Relaxed structures: Ge9Si

In Ge9Si, a fraction x of the Si atoms was replaced by Sn. Every composition used one cell of 20 atoms with 2 of these sites, and the atoms and the lattice relaxed.

Ge9Sn (Cm), relaxed in LDA (GPAW):
{"group": "Cm", "cell": {"a": 6.997, "b": 4.069, "c": 16.622, "beta": 97.86}, "sites": [["Ge", "2a", 0.0984, 0.5, 0.7946], ["Ge", "2a", 0.1477, 0.5, 0.9429], ["Ge", "2a", 0.2001, 0, 0.5998], ["Ge", "2a", 0.2492, 0, 0.7481], ["Ge", "2a", 0.3016, 0.5, 0.4049], ["Ge", "2a", 0.3508, 0.5, 0.5532], ["Ge", "2a", 0.4037, 0, 0.2106], ["Ge", "2a", 0.4523, 0, 0.3581], ["Ge", "2a", 0.497, 0.5, 0.9897], ["Sn", "2a", 0.0491, 0, 0.1483]]}
